Relaxed structures: Ni6GeSi

One point defect at a time was put into Ni6GeSi: Si vacancy; Ge vacancy. The perfect cell has 32 atoms. Its lattice was held, and the atoms relaxed.

Ni6GeSi (P4/mmm), relaxed in PBE (VASP):
{"group": "P4/mmm", "cell": {"a": 3.543, "c": 7.087}, "sites": [["Ge", "1a", 0, 0, 0], ["Ni", "1c", 0.5, 0.5, 0], ["Ni", "1d", 0.5, 0.5, 0.5], ["Ni", "4i", 0, 0.5, 0.2571], ["Si", "1b", 0, 0, 0.5]]}

A neutral Si vacancy in Ni6GeSi (P4/mmm), 32-atom cell, spin-polarized, relaxed in PBE (VASP):
{"group": "I4/mmm", "cell": {"a": 7.086, "c": 14.173}, "sites": [["Ge", "4d", 0, 0.5, 0.25], ["Ge", "4e", 0, 0, 0.2444], ["Ni", "8f", 0.25, 0.25, 0.25], ["Ni", "8h", 0.2475, 0.2475, 0.5], ["Ni", "16n", 0, 0.2487, 0.3774], ["Ni", "16n", 0, 0.2517, 0.1199], ["Si", "2b", 0, 0, 0.5], ["Si", "4c", 0, 0.5, 0]]}

A neutral Ge vacancy in Ni6GeSi (P4/mmm), 32-atom cell, spin-polarized, relaxed in PBE (VASP):
{"group": "I4/mmm", "cell": {"a": 7.086, "c": 14.173}, "sites": [["Ge", "2b", 0, 0, 0.5], ["Ge", "4c", 0, 0.5, 0], ["Ni", "8f", 0.25, 0.25, 0.25], ["Ni", "8h", 0.2488, 0.2488, 0], ["Ni", "16n", 0, 0.2491, 0.1272], ["Ni", "16n", 0, 0.2494, 0.3707], ["Si", "4d", 0, 0.5, 0.25], ["Si", "4e", 0, 0, 0.2459]]}
